Tetragonal Au4NCl from first principles

The starting structure is that of Cu2S (I-42d), with S replaced by equal parts of N and Cl and Cu replaced by Au in one ordered arrangement.

Structure relaxed by r2SCAN in the program VASP. Relaxed separately: PBEsol (VASP) and the machine-learned potential PET-OMAD-S.

Computing times, on virtual CPUs of a shared Intel Xeon server
Method | k-points | One run
r2SCAN (VASP) | 10×10×10 | not given
r2SCAN (GPAW) | 10×10×10 | 6.2 min on 8 CPUs
PBEsol (VASP) | 10×10×10 | not given
LAK (VASP) | 10×10×10 | not given
PET-OMAD-S | n/a | under 1 s on 1 CPU
One run is the wall time to compute the 6-atom cell from scratch, at fixed geometry with those k-points, plus any analysis of its bands, orbitals and charges, which differs between methods.

A machine-learned potential finds that this structure, once disturbed, distorts and gains at least 50 meV per atom. The density of states is a broadened average over interpolated bands, and can be 20% or more from the value at the Fermi level itself.

The crystal is tetragonal, I-4m2 (No. 119), with a = 7.088 Å, c = 4.438 Å. Its sites are N 2d (1/2, 0, 1/4); Cl 2b (0, 0, 1/2); Au 8i (0, 0.275, 0.057).

At 0 K, PET-OMAD-S finds it unstable against strain. In r2SCAN it is unstable against its elements.

Method | Formation energy (eV/atom) | Volume per atom (Å³) | Density of states at E_F (states/eV per atom)
r2SCAN | 0.553 | 18.58 | 0.18
PBEsol | 0.577 | 17.84 | 0.22
PET-OMAD-S | 0.572 | 17.69 | n/a

It has no band gap in r2SCAN.